Relaxed structures: MnNi

Hydrostatic pressure was applied to MnNi. The atoms and the lattice relaxed at each pressure.

MnNi (P4/mmm), spin-polarized, relaxed in PBE (VASP) (doubtful: the run may have ended in a false, metastable or unconverged electronic or spin state):
{"group": "P4/mmm", "cell": {"a": 2.545, "c": 3.602}, "sites": [["Mn", "1a", 0, 0, 0], ["Ni", "1d", 0.5, 0.5, 0.5]]}

MnNi (P4/mmm), at 3 GPa, spin-polarized, relaxed in PBE (VASP) (doubtful: the run may have ended in a false, metastable or unconverged electronic or spin state):
{"group": "P4/mmm", "cell": {"a": 2.524, "c": 3.588}, "sites": [["Mn", "1a", 0, 0, 0], ["Ni", "1d", 0.5, 0.5, 0.5]]}

MnNi (P4/mmm), at 3 GPa, spin-polarized, relaxed in r2SCAN (VASP) (doubtful: the run may have ended in a false, metastable or unconverged electronic or spin state):
{"group": "P4/mmm", "cell": {"a": 2.614, "c": 3.452}, "sites": [["Mn", "1a", 0, 0, 0], ["Ni", "1d", 0.5, 0.5, 0.5]]}

MnNi (P4/mmm), at 6 GPa, spin-polarized, relaxed in PBE (VASP) (doubtful: the run may have ended in a false, metastable or unconverged electronic or spin state):
{"group": "P4/mmm", "cell": {"a": 2.505, "c": 3.579}, "sites": [["Mn", "1a", 0, 0, 0], ["Ni", "1d", 0.5, 0.5, 0.5]]}

MnNi (P4/mmm), at 6 GPa, spin-polarized, relaxed in r2SCAN (VASP) (doubtful: the run may have ended in a false, metastable or unconverged electronic or spin state):
{"group": "P4/mmm", "cell": {"a": 2.59, "c": 3.449}, "sites": [["Mn", "1a", 0, 0, 0], ["Ni", "1d", 0.5, 0.5, 0.5]]}

MnNi (P4/mmm), at 9 GPa, spin-polarized, relaxed in PBE (VASP) (doubtful: the run may have ended in a false, metastable or unconverged electronic or spin state):
{"group": "P4/mmm", "cell": {"a": 2.488, "c": 3.567}, "sites": [["Mn", "1a", 0, 0, 0], ["Ni", "1d", 0.5, 0.5, 0.5]]}

MnNi (P4/mmm), at 9 GPa, spin-polarized, relaxed in r2SCAN (VASP) (doubtful: the run may have ended in a false, metastable or unconverged electronic or spin state):
{"group": "P4/mmm", "cell": {"a": 2.567, "c": 3.448}, "sites": [["Mn", "1a", 0, 0, 0], ["Ni", "1d", 0.5, 0.5, 0.5]]}

MnNi (P4/mmm), at 12 GPa, spin-polarized, relaxed in PBE (VASP) (doubtful: the run may have ended in a false, metastable or unconverged electronic or spin state):
{"group": "P4/mmm", "cell": {"a": 2.473, "c": 3.556}, "sites": [["Mn", "1a", 0, 0, 0], ["Ni", "1d", 0.5, 0.5, 0.5]]}

MnNi (P4/mmm), at 12 GPa, spin-polarized, relaxed in r2SCAN (VASP) (doubtful: the run may have ended in a false, metastable or unconverged electronic or spin state):
{"group": "P4/mmm", "cell": {"a": 2.546, "c": 3.448}, "sites": [["Mn", "1a", 0, 0, 0], ["Ni", "1d", 0.5, 0.5, 0.5]]}
